Crystal record: MnPtGe (P-6m2)

The starting structure is a calculated one from the Alexandria database (agm001258165).

Method
The geometry is from PBEsol (our DFT code, 420 eV cutoff) under symmetry constraints. Single-point runs followed with the hybrid HSE06 (our DFT code). Values from the machine-learned potential MACE-MPA-0 follow a separate relaxation.

Computing times, on virtual CPUs of a shared AMD EPYC server
Method | k-points | One run
PBEsol (our DFT code) | 11×11×14 | 46 s on 1 CPU
r2SCAN (VASP) | 11×11×14 | not given
MS-B86bl (VASP) | 11×11×14 | not given
HSE06 (our DFT code) | 10×10×13 | 37 s on 8 CPUs
MACE-MPA-0 | n/a | under 1 s on 1 CPU
PBEsol+DMFT (w2dynamics) | 12×10×10 | not given
One run is the wall time to compute the 3-atom cell from scratch, at fixed geometry with those k-points, plus any analysis of its bands, orbitals and charges, which differs between methods. DMFT's k-points and times are for primitive cells, which can have fewer atoms, and one run covers its bands and all the iterations of its loop.

The formation energy's elemental references include antiferromagnetic fcc Mn. HSE06 tends to make a metal's bands too wide and its moments too large, so a GGA is often nearer to measurement. The density of states is a broadened average over interpolated bands, and can be 20% or more from the value at the Fermi level itself. Bulk MnPtGe was computed with parallel spins. At its relaxed geometry under PBEsol, the lower of two antiparallel starts ends about 100 meV per magnetic atom higher, and no other order was tried.

Structure
The crystal is hexagonal, P-6m2 (No. 187), with a = 4.235 Å, c = 2.830 Å. Its sites are Mn 1a (0, 0, 0); Ge 1f (2/3, 1/3, 1/2); Pt 1d (1/3, 2/3, 1/2).

Stability
At 0 K, PBEsol finds no imaginary vibration at the zone centre.

Properties
Property | Method and value
Formation energy (eV/atom) | PBEsol gives −0.276, MACE-MPA-0 gives −0.323
Spin moment per atom (μB) | PBEsol gives 1.17, HSE06 gives 1.35
Volume per atom (Å³) | PBEsol gives 14.65, MACE-MPA-0 gives 15.49
Bulk modulus (GPa) | PBEsol gives 154, MACE-MPA-0 gives 134
Density of states at E_F (states/eV per atom) | PBEsol gives 0.47, HSE06 gives 0.26
Shear modulus (GPa) | PBEsol gives 37, MACE-MPA-0 gives 38

It has no band gap in PBEsol. It has none in HSE06 either. r2SCAN in the program VASP disagrees on the formation energy, giving −0.463 eV/atom. Dynamical mean-field theory (PBEsol+DMFT in w2dynamics; U = 6 eV and J = 0.76 eV on Mn d) describes the paramagnet at 600 K. Such results depend on U and J. The paramagnet is a bad metal, in which d electrons of Mn scatter too strongly to form quasiparticles, so it has no mass enhancement. It has unscreened d moments of up to 3.5 μB.

Experiment
A sample of this composition has been made, with a cell that fits P-62c (Ackerbauer, 2009).